Relaxed structures: WMoS3Se

Sheets with different numbers of (100) layers were taken from layered WMoS3Se, stacked as in the bulk. Indices refer to the conventional cell of the ordered crystal (C2/m). Each sheet stands free in vacuum, and its atoms and in-plane lattice relaxed.

WMoS3Se (C2/m), relaxed in r2SCAN+D3(BJ):
{"group": "C2/m", "cell": {"a": 25.768, "b": 3.199, "c": 5.541, "beta": 102.04}, "sites": [["Mo", "4i", 0.1221, 0.5, 0.953], ["S", "4i", 0.0602, 0.5, 0.2255], ["S", "4i", 0.0614, 0, 0.7249], ["S", "4i", 0.1832, 0.5, 0.345], ["Se", "4i", 0.1897, 0, 0.8496], ["W", "4i", 0.1218, 0, 0.4494]]}

WMoS3Se (C2/m), relaxed in rVV10:
{"group": "C2/m", "cell": {"a": 25.945, "b": 3.248, "c": 5.624, "beta": 101.99}, "sites": [["Mo", "4i", 0.1219, 0.5, 0.952], ["S", "4i", 0.0596, 0.5, 0.2247], ["S", "4i", 0.0608, 0, 0.7241], ["S", "4i", 0.1835, 0.5, 0.3436], ["Se", "4i", 0.1904, 0, 0.8485], ["W", "4i", 0.1217, 0, 0.4482]]}

A sheet of WMoS3Se (C2/m), 1 layer, relaxed in r2SCAN+D3(BJ):
6
Lattice="5.5458 0 0 0 3.2024 0 0 0 16.3203" pbc="T T F"
S 0.929 1.601 6.524
S 3.693 0 6.555
W 1.841 0 8.079
Mo 4.63 1.601 8.085
S 0.929 1.601 9.622
Se 3.696 0 9.793

A sheet of WMoS3Se (C2/m), 1 layer, relaxed in rVV10:
6
Lattice="5.6198 0 0 0 3.2456 0 0 0 16.3203" pbc="T T F"
S 3.742 0 6.532
S 0.941 1.623 6.499
W 1.865 0 8.076
Mo 4.692 1.623 8.082
S 0.941 1.623 9.642
Se 3.746 0 9.825

A sheet of WMoS3Se (C2/m), 2 layers, relaxed in r2SCAN+D3(BJ):
12
Lattice="5.5441 0 0 0 3.2009 0 0 0 22.6666" pbc="T T F"
S 0.935 1.6 6.54
S 3.698 0 6.57
W 1.845 0 8.093
Mo 4.636 1.6 8.1
S 0.936 1.6 9.64
Se 3.699 0 9.804
Se 4.733 1.6 12.862
S 1.952 0 13.027
Mo 3.796 0 14.566
W 1.043 1.6 14.573
S 1.954 0 16.127
S 4.734 1.6 16.097

A sheet of WMoS3Se (C2/m), 2 layers, relaxed in rVV10:
12
Lattice="5.6224 0 0 0 3.2466 0 0 0 22.6666" pbc="T T F"
S 3.744 0 6.525
S 0.941 1.623 6.492
W 1.864 0 8.068
Mo 4.695 1.623 8.075
S 0.943 1.623 9.639
Se 3.744 0 9.814
Se 4.807 1.623 12.853
S 1.986 0 13.028
Mo 3.856 0 14.591
W 1.065 1.623 14.598
S 4.808 1.623 16.141
S 1.988 0 16.175

A sheet of WMoS3Se (C2/m), 3 layers, relaxed in r2SCAN+D3(BJ):
18
Lattice="5.5426 0 0 0 3.2003 0 0 0 29.0097" pbc="T T F"
S 3.698 0 6.588
S 0.935 1.6 6.558
W 1.846 0 8.112
Mo 4.635 1.6 8.119
S 0.937 1.6 9.659
Se 3.699 0 9.823
Se 4.732 1.6 12.875
S 1.951 0 13.039
Mo 3.795 0 14.579
W 1.042 1.6 14.585
S 1.952 0 16.137
S 4.733 1.6 16.108
S 3.816 0 19.185
S 1.034 1.6 19.214
Mo 1.972 0 20.744
W 4.727 1.6 20.738
S 3.815 0 22.281
Se 1.039 1.6 22.452

A sheet of WMoS3Se (C2/m), 3 layers, relaxed in rVV10:
18
Lattice="5.6226 0 0 0 3.2469 0 0 0 29.0097" pbc="T T F"
S 3.744 0 6.524
S 0.942 1.623 6.49
W 1.865 0 8.066
Mo 4.696 1.623 8.074
S 0.944 1.623 9.637
Se 3.745 0 9.812
Se 4.806 1.623 12.846
S 1.985 0 13.021
Mo 3.855 0 14.584
W 1.064 1.623 14.591
S 4.807 1.623 16.135
S 1.986 0 16.167
S 3.872 0 19.198
S 1.051 1.623 19.23
Mo 2.002 0 20.781
W 4.795 1.623 20.775
S 3.871 0 22.34
Se 1.055 1.623 22.523
